Relaxed structures: SnGe7Si4

One point defect at a time was put into SnGe7Si4: Si vacancy (site 3 of 4); Si-on-Ge antisite (site 4 of 7). The perfect cell has 48 atoms. Its lattice was held, and the atoms relaxed.

A neutral Si vacancy (site 3 of 4) in SnGe7Si4 (P3m1), 48-atom cell, relaxed in PBEsol (GPAW):
{"group": "P3m1", "cell": {"a": 7.987, "c": 19.803}, "sites": [["Ge", "1a", 0, 0, 0.3042], ["Ge", "1a", 0, 0, 0.8504], ["Ge", "1a", 0, 0, 0.9764], ["Ge", "1c", "2/3", "1/3", 0.0201], ["Ge", "1c", "2/3", "1/3", 0.1475], ["Ge", "1c", "2/3", "1/3", 0.3513], ["Ge", "1c", "2/3", "1/3", 0.6848], ["Ge", "3d", 0.0041, 0.502, 0.312], ["Ge", "3d", 0.1621, 0.3242, 0.3561], ["Ge", "3d", 0.1673, 0.3346, 0.0194], ["Ge", "3d", 0.1678, 0.3355, 0.1455], ["Ge", "3d", 0.1684, 0.3368, 0.6849], ["Ge", "3d", 0.5, 0.0001, 0.8488], ["Ge", "3d", 0.5002, 0.0004, 0.9755], ["Si", "1a", 0, 0, 0.1823], ["Si", "1c", "2/3", "1/3", 0.4726], ["Si", "1c", "2/3", "1/3", 0.8085], ["Si", "3d", 0.0011, 0.5006, 0.1876], ["Si", "3d", 0.0027, 0.5014, 0.646], ["Si", "3d", 0.1178, 0.2356, 0.4787], ["Si", "3d", 0.1657, 0.3313, 0.8086], ["Sn", "1a", 0, 0, 0.6187], ["Sn", "3d", 0.0201, 0.51, 0.5133]]}

A neutral Si-on-Ge antisite (site 4 of 7) in SnGe7Si4 (P3m1), 48-atom cell, relaxed in PBEsol (GPAW):
{"group": "P3m1", "cell": {"a": 7.987, "c": 19.803}, "sites": [["Ge", "1a", 0, 0, 0.0212], ["Ge", "1a", 0, 0, 0.1461], ["Ge", "1a", 0, 0, 0.6931], ["Ge", "1b", "1/3", "2/3", 0.3075], ["Ge", "1b", "1/3", "2/3", 0.8545], ["Ge", "1b", "1/3", "2/3", 0.9797], ["Ge", "3d", 0.0001, 0.5001, 0.6927], ["Ge", "3d", 0.3285, 0.1643, 0.308], ["Ge", "3d", 0.3335, 0.1668, 0.8544], ["Ge", "3d", 0.3336, 0.1668, 0.9796], ["Ge", "3d", 0.5, 0, 0.3499], ["Ge", "3d", 0.5001, 0.0001, 0.0216], ["Ge", "3d", 0.5001, 0.0002, 0.1468], ["Si", "1a", 0, 0, 0.3499], ["Si", "1a", 0, 0, 0.4689], ["Si", "1a", 0, 0, 0.8156], ["Si", "1b", "1/3", "2/3", 0.1855], ["Si", "1b", "1/3", "2/3", 0.6533], ["Si", "3d", 0.0002, 0.5001, 0.8153], ["Si", "3d", 0.3324, 0.1662, 0.1857], ["Si", "3d", 0.3327, 0.1664, 0.6533], ["Si", "3d", 0.5001, 0.0002, 0.4712], ["Sn", "1b", "1/3", "2/3", 0.5225], ["Sn", "3d", 0.3321, 0.1661, 0.5223]]}
